Pt3Mg3ZnSn (Pmm2)

Pt3Mg3ZnSn was derived from Pt3Cd3ZnSn (Pmm2; itself made from Ag3Sn by substitution) by replacing Cd by Mg.

The geometry is from LDA (VASP, 520 eV cutoff) under symmetry constraints. Values from the machine-learned potential PET-OMat-S follow a separate relaxation.

Computing times, on virtual CPUs of a shared server
Method | k-points | One run
LDA (VASP) | 8×6×7 | 5.4 min on 1 CPU
PET-OMat-S | n/a | under 1 s on 1 CPU
One run is the wall time to compute the 8-atom cell from scratch, at fixed geometry with those k-points, plus any analysis of its bands, orbitals and charges, which differs between methods.

A machine-learned potential finds that this structure, once disturbed, distorts and gains at least 152 meV per atom. The density of states is a broadened average over interpolated bands, and can be 20% or more from the value at the Fermi level itself.

The crystal is orthorhombic (Pmm2). Its primitive cell in JSON:
{"lattice_angstrom": [[4.2709, 0.0, 0.0], [0.0, 5.8669, 0.0], [0.0, 0.0, 5.1623]], "species": ["Zn", "Mg", "Mg", "Mg", "Sn", "Pt", "Pt", "Pt"], "fractional": [[0.0, 0.0, 0.3267], [0.5, 0.0, 0.6693], [0.5, 0.252, 0.1637], [0.5, 0.748, 0.1637], [0.5, 0.5, 0.6643], [0.0, 0.5, 0.3258], [0.0, 0.2435, 0.8432], [0.0, 0.7565, 0.8432]]}

Property | LDA | PET-OMat-S
Formation energy (eV/atom) | −0.446 | −0.435
Volume per atom (Å³) | 16.17 | 17.24
Density of states at E_F (states/eV per atom) | 0.36 | n/a

It has no band gap in LDA.

At 0 K, PET-OMat-S finds a vibration that is very soft or unstable.